Relaxed structures: Hf3TaN4

A uniaxial stress strained Hf3TaN4 along [100]. Positive strain is tensile. Indices refer to the conventional cell of the ordered crystal (Pmm2). On the hexagonal axes of the simpler crystal in which Hf and Ta aren't told apart, [100] is of the type <11-20>. The atoms and the rest of the lattice relaxed, so that the only stress is the imposed one.

Hf3TaN4 (Pmm2), relaxed in r2SCAN+D3(BJ)-ATM:
{"group": "Pmm2", "cell": {"a": 3.088, "b": 5.444, "c": 5.356}, "sites": [["Hf", "1a", 0, 0, 0.3324], ["Hf", "1c", 0.5, 0, 0.8339], ["Hf", "1d", 0.5, 0.5, 0.1661], ["N", "2g", 0, 0.2527, 0.9955], ["N", "2h", 0.5, 0.2543, 0.5047], ["Ta", "1b", 0, 0.5, 0.6673]]}

Hf3TaN4 (Pmm2), +0.75% uniaxial strain along [100], relaxed in r2SCAN:
{"group": "Pmm2", "cell": {"a": 3.117, "b": 5.447, "c": 5.357}, "sites": [["Hf", "1a", 0, 0, 0.3322], ["Hf", "1c", 0.5, 0, 0.8338], ["Hf", "1d", 0.5, 0.5, 0.1664], ["N", "2g", 0, 0.2527, 0.9954], ["N", "2h", 0.5, 0.2543, 0.5047], ["Ta", "1b", 0, 0.5, 0.6675]]}

Hf3TaN4 (Pmm2), +0.75% uniaxial strain along [100], relaxed in PBEsol:
{"group": "Pmm2", "cell": {"a": 3.103, "b": 5.406, "c": 5.333}, "sites": [["Hf", "1a", 0, 0, 0.3326], ["Hf", "1c", 0.5, 0, 0.8336], ["Hf", "1d", 0.5, 0.5, 0.1661], ["N", "2g", 0, 0.2529, 0.9954], ["N", "2h", 0.5, 0.2548, 0.5047], ["Ta", "1b", 0, 0.5, 0.6676]]}

Hf3TaN4 (Pmm2), +0.75% uniaxial strain along [100], relaxed in r2SCAN+D3(BJ)-ATM:
{"group": "Pmm2", "cell": {"a": 3.111, "b": 5.436, "c": 5.347}, "sites": [["Hf", "1a", 0, 0, 0.3322], ["Hf", "1c", 0.5, 0, 0.8338], ["Hf", "1d", 0.5, 0.5, 0.1663], ["N", "2g", 0, 0.2527, 0.9954], ["N", "2h", 0.5, 0.2543, 0.5047], ["Ta", "1b", 0, 0.5, 0.6675]]}

Hf3TaN4 (Pmm2), +1.5% uniaxial strain along [100], relaxed in r2SCAN:
{"group": "Pmm2", "cell": {"a": 3.14, "b": 5.439, "c": 5.348}, "sites": [["Hf", "1a", 0, 0, 0.3319], ["Hf", "1c", 0.5, 0, 0.8336], ["Hf", "1d", 0.5, 0.5, 0.1666], ["N", "2g", 0, 0.2527, 0.9953], ["N", "2h", 0.5, 0.2543, 0.5048], ["Ta", "1b", 0, 0.5, 0.6678]]}

Hf3TaN4 (Pmm2), +1.5% uniaxial strain along [100], relaxed in PBEsol:
{"group": "Pmm2", "cell": {"a": 3.126, "b": 5.398, "c": 5.324}, "sites": [["Hf", "1a", 0, 0, 0.3326], ["Hf", "1c", 0.5, 0, 0.8336], ["Hf", "1d", 0.5, 0.5, 0.1662], ["N", "2g", 0, 0.2529, 0.9953], ["N", "2h", 0.5, 0.2548, 0.5047], ["Ta", "1b", 0, 0.5, 0.6677]]}

Hf3TaN4 (Pmm2), +1.5% uniaxial strain along [100], relaxed in r2SCAN+D3(BJ)-ATM:
{"group": "Pmm2", "cell": {"a": 3.135, "b": 5.428, "c": 5.339}, "sites": [["Hf", "1a", 0, 0, 0.332], ["Hf", "1c", 0.5, 0, 0.8337], ["Hf", "1d", 0.5, 0.5, 0.1666], ["N", "2g", 0, 0.2527, 0.9953], ["N", "2h", 0.5, 0.2543, 0.5047], ["Ta", "1b", 0, 0.5, 0.6677]]}

Hf3TaN4 (Pmm2), +2.25% uniaxial strain along [100], relaxed in r2SCAN:
{"group": "Pmm2", "cell": {"a": 3.163, "b": 5.431, "c": 5.339}, "sites": [["Hf", "1a", 0, 0, 0.3316], ["Hf", "1c", 0.5, 0, 0.8334], ["Hf", "1d", 0.5, 0.5, 0.1669], ["N", "2g", 0, 0.2528, 0.9952], ["N", "2h", 0.5, 0.2543, 0.5048], ["Ta", "1b", 0, 0.5, 0.668]]}

Hf3TaN4 (Pmm2), +2.25% uniaxial strain along [100], relaxed in PBEsol:
{"group": "Pmm2", "cell": {"a": 3.149, "b": 5.39, "c": 5.315}, "sites": [["Hf", "1a", 0, 0, 0.3325], ["Hf", "1c", 0.5, 0, 0.8336], ["Hf", "1d", 0.5, 0.5, 0.1663], ["N", "2g", 0, 0.2529, 0.9952], ["N", "2h", 0.5, 0.2548, 0.5047], ["Ta", "1b", 0, 0.5, 0.6678]]}

Hf3TaN4 (Pmm2), +2.25% uniaxial strain along [100], relaxed in r2SCAN+D3(BJ)-ATM:
{"group": "Pmm2", "cell": {"a": 3.158, "b": 5.421, "c": 5.33}, "sites": [["Hf", "1a", 0, 0, 0.3317], ["Hf", "1c", 0.5, 0, 0.8335], ["Hf", "1d", 0.5, 0.5, 0.1668], ["N", "2g", 0, 0.2527, 0.9953], ["N", "2h", 0.5, 0.2542, 0.5048], ["Ta", "1b", 0, 0.5, 0.6679]]}

Hf3TaN4 (Pmm2), +2.25% uniaxial strain along [100], other dimensions held, relaxed in r2SCAN:
{"group": "Pmm2", "cell": {"a": 3.163, "b": 5.455, "c": 5.366}, "sites": [["Hf", "1a", 0, 0, 0.3315], ["Hf", "1c", 0.5, 0, 0.8333], ["Hf", "1d", 0.5, 0.5, 0.1669], ["N", "2g", 0, 0.2528, 0.9952], ["N", "2h", 0.5, 0.2543, 0.5049], ["Ta", "1b", 0, 0.5, 0.6681]]}

Hf3TaN4 (Pmm2), +2.25% uniaxial strain along [100], other dimensions held, relaxed in PBEsol:
{"group": "Pmm2", "cell": {"a": 3.149, "b": 5.415, "c": 5.341}, "sites": [["Hf", "1a", 0, 0, 0.3323], ["Hf", "1c", 0.5, 0, 0.8334], ["Hf", "1d", 0.5, 0.5, 0.1664], ["N", "2g", 0, 0.253, 0.9952], ["N", "2h", 0.5, 0.2549, 0.5048], ["Ta", "1b", 0, 0.5, 0.6679]]}

Hf3TaN4 (Pmm2), +2.25% uniaxial strain along [100], other dimensions held, relaxed in r2SCAN+D3(BJ)-ATM:
{"group": "Pmm2", "cell": {"a": 3.158, "b": 5.444, "c": 5.356}, "sites": [["Hf", "1a", 0, 0, 0.3316], ["Hf", "1c", 0.5, 0, 0.8334], ["Hf", "1d", 0.5, 0.5, 0.1669], ["N", "2g", 0, 0.2528, 0.9952], ["N", "2h", 0.5, 0.2543, 0.5048], ["Ta", "1b", 0, 0.5, 0.668]]}
